Trigonal Mo3Ta2NbC6 from first principles

Mo3Ta2NbC6 was built from Ti3Ta2NbC6 (P-3m1; itself made from TiTaC2 by substitution) by replacing Ti by Mo.

Structure relaxed by r2SCAN in our DFT code. Also run on that structure: the hybrid HSE06 (our DFT code). Relaxed separately: PBEsol (our DFT code).

Computing times, on virtual CPUs of a shared AMD EPYC server
Method | k-points | One run
r2SCAN (our DFT code) | 11×11×2 | 32 s on 1 CPU
PBEsol (our DFT code) | 11×11×2 | 23 s on 1 CPU
mBEEF (VASP) | 11×11×2 | not given
rSCAN (VASP) | 11×11×2 | not given
HSE06 (our DFT code) | 10×10×2 | 45 s on 4 CPUs
HSE12+SOC (our DFT code) | 10×10×2 | 3.6 min on 12 CPUs
One run is the wall time to compute the 12-atom cell from scratch, at fixed geometry with those k-points, plus any analysis of its bands, orbitals and charges, which differs between methods.

A machine-learned potential finds that this structure, once disturbed, distorts and gains at least 19 meV per atom. The formation energy's elemental references include diamond-cubic C. HSE06 tends to make a metal's bands too wide and its moments too large, so a GGA is often nearer to measurement. The density of states is a broadened average over interpolated bands, and can be 20% or more from the value at the Fermi level itself.

data_Mo3Ta2NbC6
_symmetry_space_group_name_H-M 'P-3m1'
_symmetry_Int_Tables_number 164
_cell_length_a 3.127
_cell_length_b 3.127
_cell_length_c 15.244
_cell_angle_alpha 90
_cell_angle_beta 90
_cell_angle_gamma 120
loop_
_atom_site_label
_atom_site_fract_x
_atom_site_fract_y
_atom_site_fract_z
C1 0.3333 0.6667 0.4164
C2 0.6667 0.3333 0.0846
C3 0 0 0.2506
Mo1 0.3333 0.6667 0.1666
Mo2 0 0 0.5
Nb1 0 0 0
Ta1 0.6667 0.3333 0.3335

Property | Method and value
Formation energy (eV/atom) | r2SCAN gives −0.317, PBEsol gives −0.298
Volume per atom (Å³) | r2SCAN gives 10.76, PBEsol gives 10.55
Bulk modulus (GPa) | PBEsol gives 347
Density of states within 0.4 eV of E_F (states/eV per atom) | r2SCAN gives 0.45, HSE06 gives 0.36, PBEsol gives 0.45

It has no band gap in r2SCAN. It has none in HSE06 or HSE12+SOC either.

At 0 K, PBEsol finds no imaginary vibration at the zone centre, though the machine-learned potential PET-OMAD-S finds it unstable, with imaginary vibration at the zone centre (down to 70i cm⁻¹).